Relaxed structures: HfTi2Sb

Films of HfTi2Sb were cut with (001), (010) or (110) faces. Each has the bulk's composition, and bare surfaces. Indices refer to the conventional cell of the ordered crystal (Cmcm). The in-plane lattice was held at the bulk's, and all atoms relaxed.

HfTi2Sb (Cmcm), relaxed in r2SCAN+D3(BJ)-ATM:
{"group": "Cmcm", "cell": {"a": 3.92, "b": 20.034, "c": 3.925}, "sites": [["Hf", "4c", 0, 0.1988, 0.75], ["Sb", "4c", 0, 0.3441, 0.75], ["Ti", "4c", 0, 0.0519, 0.25], ["Ti", "4c", 0, 0.4478, 0.25]]}

The (001) surface of HfTi2Sb (Cmcm), 7.8 Å film, relaxed in r2SCAN+D3(BJ)-ATM:
16
Lattice="10.2067 -0.0116 0 -0.7483 3.8476 0 0 0 18.8547" pbc="T T F"
Sb 2.737 2.529 6.162
Ti 1.025 0.199 6.514
Ti 8.592 1.671 6.587
Hf 5.63 3.092 6.695
Hf 3.868 0.752 8.222
Ti 0.632 2.119 8.302
Ti 8.37 3.624 8.502
Sb 6.709 1.305 8.647
Sb 2.749 2.531 10.208
Ti 1.089 0.212 10.353
Ti 8.827 1.717 10.553
Hf 5.591 3.084 10.633
Hf 3.828 0.744 12.16
Ti 0.867 2.165 12.268
Ti 8.434 3.637 12.341
Sb 6.721 1.307 12.693

The (010) surface of HfTi2Sb (Cmcm), 10.0 Å film, relaxed in r2SCAN:
8
Lattice="3.9412 0 0 0 3.9366 0 0 0 20.9618" pbc="T T F"
Sb 0.985 0 7.149
Hf 2.956 1.968 7.141
Ti 2.956 0 9.438
Ti 0.985 1.968 9.375
Ti 0.985 0 11.524
Ti 2.956 1.968 11.587
Sb 2.956 0 13.812
Hf 0.985 1.968 13.821

The (010) surface of HfTi2Sb (Cmcm), 10.0 Å film, relaxed in PBEsol:
8
Lattice="3.9031 0 0 0 3.8886 0 0 0 20.9618" pbc="T T F"
Sb 0.976 0 7.191
Hf 2.927 1.944 7.162
Ti 2.927 0 9.444
Ti 0.976 1.944 9.395
Ti 0.976 0 11.517
Ti 2.927 1.944 11.567
Sb 2.927 0 13.77
Hf 0.976 1.944 13.8

The (010) surface of HfTi2Sb (Cmcm), 10.0 Å film, relaxed in r2SCAN+D3(BJ)-ATM:
8
Lattice="3.925 0 0 0 3.9197 0 0 0 20.9618" pbc="T T F"
Hf 2.944 1.96 7.139
Sb 0.981 0 7.164
Ti 2.944 0 9.442
Ti 0.981 1.96 9.381
Ti 0.981 0 11.52
Ti 2.944 1.96 11.581
Sb 2.944 0 13.798
Hf 0.981 1.96 13.823

The (110) surface of HfTi2Sb (Cmcm), 7.6 Å film, relaxed in r2SCAN:
16
Lattice="3.9412 0 0 0 10.2428 0 0 0 20.2345" pbc="T T F"
Ti 0.985 0.865 6.631
Sb 2.956 2.854 6.646
Hf 2.956 5.63 7.652
Ti 0.985 8.388 7.945
Ti 2.956 0.185 8.303
Hf 0.985 3.19 8.806
Sb 0.985 6.034 9.65
Ti 2.956 8.089 10.018
Ti 0.985 10.157 10.216
Sb 2.956 1.969 10.584
Hf 2.956 4.813 11.429
Ti 0.985 7.818 11.931
Ti 2.956 9.858 12.29
Hf 0.985 2.373 12.582
Sb 0.985 5.149 13.588
Ti 2.956 7.138 13.604

The (110) surface of HfTi2Sb (Cmcm), 7.6 Å film, relaxed in PBEsol:
16
Lattice="3.9031 0 0 0 10.1848 0 0 0 20.2345" pbc="T T F"
Ti 0.976 0.842 6.681
Sb 2.927 2.833 6.676
Hf 2.927 5.594 7.675
Ti 0.976 8.328 7.986
Ti 2.927 0.183 8.328
Hf 0.976 3.178 8.823
Sb 0.976 5.998 9.661
Ti 2.927 8.034 10.023
Ti 0.976 10.109 10.211
Sb 2.927 1.959 10.573
Hf 2.927 4.78 11.411
Ti 0.976 7.775 11.907
Ti 2.927 9.815 12.249
Hf 0.976 2.364 12.559
Sb 0.976 5.125 13.558
Ti 2.927 7.116 13.554

The (110) surface of HfTi2Sb (Cmcm), 7.6 Å film, relaxed in r2SCAN+D3(BJ)-ATM:
16
Lattice="3.925 0 0 0 10.2067 0 0 0 20.2345" pbc="T T F"
Ti 0.981 0.862 6.634
Sb 2.944 2.856 6.652
Hf 2.944 5.635 7.647
Ti 0.981 8.349 7.947
Ti 2.944 0.186 8.306
Hf 0.981 3.179 8.809
Sb 0.981 6.01 9.652
Ti 2.944 8.059 10.02
Ti 0.981 10.123 10.215
Sb 2.944 1.965 10.583
Hf 2.944 4.796 11.425
Ti 0.981 7.789 11.929
Ti 2.944 9.833 12.287
Hf 0.981 2.34 12.588
Sb 0.981 5.119 13.583
Ti 2.944 7.113 13.6
